Relaxed structures: HgSbAs

In HgSbAs, a fraction x of the Hg atoms was replaced by Cd. Every composition used one cell of 12 atoms with 4 of these sites, and the atoms and the lattice relaxed.

HgSbAs (R3m), relaxed in PBEsol:
{"group": "R3m", "cell": {"a": 3.881, "c": 17.776}, "sites": [["As", "3a", 0, 0, 0.7844], ["Hg", "3a", 0, 0, 0.0039], ["Sb", "3a", 0, 0, 0.5384]]}

CdHgSb2As2 (Pm), relaxed in PBEsol:
{"group": "Pm", "cell": {"a": 6.14, "b": 3.869, "c": 6.684, "beta": 111.16}, "sites": [["As", "1a", 0.3425, 0, 0.7781], ["As", "1b", 0.3388, 0.5, 0.2817], ["Cd", "1b", 0.0183, 0.5, 0.5084], ["Hg", "1a", 0.0116, 0, 0.0032], ["Sb", "1a", 0.624, 0, 0.5377], ["Sb", "1b", 0.6244, 0.5, 0.0442]]}

CdHgSb2As2 (Pm), relaxed in r2SCAN:
{"group": "Pm", "cell": {"a": 6.509, "b": 3.925, "c": 6.799, "beta": 110.61}, "sites": [["As", "1a", 0.3556, 0, 0.7806], ["As", "1b", 0.3592, 0.5, 0.2901], ["Cd", "1b", 0.019, 0.5, 0.5034], ["Hg", "1a", 0.0087, 0, 0.0049], ["Sb", "1a", 0.6118, 0, 0.536], ["Sb", "1b", 0.6053, 0.5, 0.0382]]}

Cd3HgSb4As4 (R3m), relaxed in HSE06:
{"group": "R3m", "cell": {"a": 7.77, "c": 17.633}, "sites": [["As", "3a", 0, 0, 0.7826], ["As", "9b", 0.1679, 0.3359, 0.1154], ["Cd", "9b", 0.1672, 0.3344, 0.3392], ["Hg", "3a", 0, 0, 0.0031], ["Sb", "3a", 0, 0, 0.5386], ["Sb", "9b", 0.1681, 0.3363, 0.8727]]}

CdSbAs (R3m), relaxed in PBEsol:
{"group": "R3m", "cell": {"a": 3.842, "c": 17.039}, "sites": [["As", "3a", 0, 0, 0.7779], ["Cd", "3a", 0, 0, 0.0057], ["Sb", "3a", 0, 0, 0.543]]}

CdSbAs (R3m), relaxed in r2SCAN:
{"group": "R3m", "cell": {"a": 3.893, "c": 17.271}, "sites": [["As", "3a", 0, 0, 0.2207], ["Cd", "3a", 0, 0, 0.994], ["Sb", "3a", 0, 0, 0.4586]]}

CdSbAs (R3m), relaxed in HSE06:
{"group": "R3m", "cell": {"a": 3.87, "c": 17.47}, "sites": [["As", "3a", 0, 0, 0.7806], ["Cd", "3a", 0, 0, 0.0056], ["Sb", "3a", 0, 0, 0.5404]]}
